Relaxed structures: Y2Sc3InN6

In Y2Sc3InN6, a fraction x of the Y atoms was replaced by Ga. Every composition used one cell of 12 atoms with 2 of these sites, and the atoms and the lattice relaxed.

Y2Sc3InN6 (Cm), relaxed in AM05 (SIESTA):
{"group": "Cm", "cell": {"a": 16.964, "b": 3.294, "c": 5.724, "beta": 109.32}, "sites": [["In", "2a", 0.498, 0.5, 0.9941], ["N", "2a", 0.0809, 0, 0.4431], ["N", "2a", 0.0869, 0.5, 0.9009], ["N", "2a", 0.2495, 0, 0.2537], ["N", "2a", 0.2515, 0.5, 0.7467], ["N", "2a", 0.416, 0.5, 0.5819], ["N", "2a", 0.419, 0, 0.0808], ["Sc", "2a", 0.0013, 0.5, 0.5139], ["Sc", "2a", 0.1655, 0, 0.8281], ["Sc", "2a", 0.3326, 0, 0.6622], ["Y", "2a", 0.1632, 0.5, 0.3301], ["Y", "2a", 0.3356, 0.5, 0.1645]]}

YGaSc3InN6 (Cm), relaxed in AM05 (SIESTA):
{"group": "Cm", "cell": {"a": 16.476, "b": 3.212, "c": 5.63, "beta": 107.73}, "sites": [["Ga", "2a", 0.1742, 0.5, 0.371], ["In", "2a", 0.0034, 0, 0.9984], ["N", "2a", 0.0836, 0.5, 0.8859], ["N", "2a", 0.0882, 0, 0.4228], ["N", "2a", 0.2409, 0, 0.2629], ["N", "2a", 0.2501, 0.5, 0.7462], ["N", "2a", 0.4156, 0.5, 0.573], ["N", "2a", 0.4166, 0, 0.0792], ["Sc", "2a", 0.002, 0.5, 0.4934], ["Sc", "2a", 0.1616, 0, 0.8292], ["Sc", "2a", 0.3346, 0, 0.6709], ["Y", "2a", 0.3291, 0.5, 0.167]]}

Ga2Sc3InN6 (Cm), relaxed in PBEsol (Quantum ESPRESSO):
{"group": "Cm", "cell": {"a": 16.236, "b": 3.131, "c": 5.424, "beta": 108.73}, "sites": [["Ga", "2a", 0.1666, 0, 0.8264], ["Ga", "2a", 0.3331, 0, 0.6588], ["In", "2a", 0.0003, 0, 0.0015], ["N", "2a", 0.0843, 0, 0.4282], ["N", "2a", 0.0918, 0.5, 0.9101], ["N", "2a", 0.249, 0.5, 0.7516], ["N", "2a", 0.2512, 0, 0.2612], ["N", "2a", 0.4123, 0, 0.0796], ["N", "2a", 0.4127, 0.5, 0.5826], ["Sc", "2a", 0.1692, 0.5, 0.3396], ["Sc", "2a", 0.3299, 0.5, 0.1555], ["Sc", "2a", 0.4996, 0, 0.5048]]}

Ga2Sc3InN6 (Cm), relaxed in AM05 (SIESTA):
{"group": "Cm", "cell": {"a": 16.3, "b": 3.142, "c": 5.447, "beta": 108.72}, "sites": [["Ga", "2a", 0.1669, 0, 0.8278], ["Ga", "2a", 0.3333, 0, 0.6601], ["In", "2a", 0.0001, 0, 0.0008], ["N", "2a", 0.0842, 0, 0.4279], ["N", "2a", 0.0919, 0.5, 0.9097], ["N", "2a", 0.2492, 0.5, 0.7513], ["N", "2a", 0.2508, 0, 0.2599], ["N", "2a", 0.4118, 0, 0.0806], ["N", "2a", 0.4128, 0.5, 0.581], ["Sc", "2a", 0.1692, 0.5, 0.3402], ["Sc", "2a", 0.3297, 0.5, 0.1562], ["Sc", "2a", 0.4999, 0, 0.5046]]}
